Crystal record: In3Au4Sn (Im-3m)

In3Au4Sn was built from Mg3Au4Sn (Im-3m) by replacing Mg by In.

How was it computed?
Our DFT code relaxed the cell in r2SCAN, with our DFT code's soft PAW datasets, plane waves to 500 eV, Gaussian smearing of 0.1 eV. A copy was also relaxed with PBEsol (our DFT code) and the machine-learned potential PET-OMat-S.

Computing times, on virtual CPUs of a shared AMD EPYC server
Method | k-points | One run
r2SCAN (our DFT code) | 8×8×8 | 52 s on 1 CPU
r2SCAN (GPAW) | 8×8×8 | not given
PBEsol (our DFT code) | 8×8×8 | 33 s on 1 CPU
OFR2 (VASP) | 8×8×8 | not given
revTPSS (VASP) | 8×8×8 | not given
HSE06 (our DFT code) | 7×7×7 | 88 s on 8 CPUs
PET-OMat-S | n/a | under 1 s on 1 CPU
One run is the wall time to compute the 8-atom cell from scratch, at fixed geometry with those k-points, plus any analysis of its bands, orbitals and charges, which differs between methods.

A machine-learned potential finds that this structure, once disturbed, distorts and gains at least 132 meV per atom. The density of states is a broadened average over interpolated bands, and can be 20% or more from the value at the Fermi level itself.

Where are the atoms?
The crystal is cubic, Im-3m (No. 229), with a = 6.959 Å. Its sites are In 6b (0, 0, 1/2); Sn 2a (0, 0, 0); Au 8c (1/4, 1/4, 1/4).

What does the calculation predict?
Property | r2SCAN | PBEsol | PET-OMat-S
Formation energy (eV/atom) | −0.052 | −0.079 | −0.100
Volume per atom (Å³) | 21.06 | 20.42 | 21.90
Density of states at E_F (states/eV per atom) | 0.36 | 0.38 | n/a
Highest phonon at Γ (cm⁻¹) | n/a | 123 | 106

It has no band gap in r2SCAN. It has none in HSE06 either.

What is known of its stability?
At 0 K, PBEsol finds it unstable, with imaginary vibration at the zone centre (down to 31i cm⁻¹).